InGa2Al3P6 (Pmm2)

InGa2Al3P6 was derived from InGa2Al3As6 (Pmm2; itself made from GaAs by substitution) by replacing As by P.

Structure relaxed by r2SCAN in our DFT code. Also run on that structure: the hybrid HSE06 (VASP).

Computing times, on virtual CPUs of a shared AMD EPYC server
Method | k-points | One run
r2SCAN (our DFT code) | 6×2×4 | 49 s on 1 CPU
DD-PBE0 (VASP) | 3×1×2 | not given
HSE06 (VASP) | 3×1×2 | not given
One run is the wall time to compute the 12-atom cell from scratch, at fixed geometry with those k-points, plus any analysis of its bands, orbitals and charges, which differs between methods. One run of DD-PBE0 (VASP) leaves out the run for its permittivity.

The formation energy's elemental references include orthorhombic P. For the thermal conductivity, force constants were fitted to randomly displaced supercells, with k-meshes of their own, for the phonons' Boltzmann equation with three-phonon, four-phonon and isotope scattering. The crystal is perfect, ordered and at its 0 K volume, and conduction and scattering by electrons are left out. With r2SCAN or PBEsol, half of about 90 measured crystals came within a fifth and nine in ten within a factor of 2, not counting the softest and most anharmonic, for which no value is given. A random alloy can conduct several times less than an ordered one, and tens of times less if its masses differ widely. A learned potential lacks long-range dipole forces, and is typically 10 to 25% from DFT.

Method | Band gap (eV) | Formation energy (eV/atom) | Volume per atom (Å³) | Mean lattice thermal conductivity at 300 K (W/(m K))
r2SCAN | 1.59 | −0.598 | 21.25 | 30.3
HSE06 | 2.03 | n/a | n/a | n/a

In r2SCAN the gap is nearly direct; the valence edge is mainly P p; the conduction edge is mainly Al p, P s and Ga p. The machine-learned potential PET-OMAD-S disagrees on the mean lattice thermal conductivity at 300 K, giving 22.2 W/(m K). PBEsol in our DFT code disagrees on the formation energy, giving −0.448 eV/atom.

At 0 K, r2SCAN finds no imaginary vibration at the zone centre.

The crystal is orthorhombic (Pmm2). Its primitive cell in extended XYZ format, in Å:
12
Lattice="3.9133 0 0 0 11.7509 0 0 0 5.545" pbc="T T T"
Al 1.957 1.91 2.767
Al 0 0 5.534
Al 1.957 9.841 2.767
Ga 0 3.845 0.006
Ga 0 7.906 0.006
P 1.957 3.787 1.342
P 0 1.932 4.129
P 1.957 0 1.359
P 0 9.819 4.129
P 1.957 7.964 1.342
P 0 5.875 4.343
In 1.957 5.875 2.774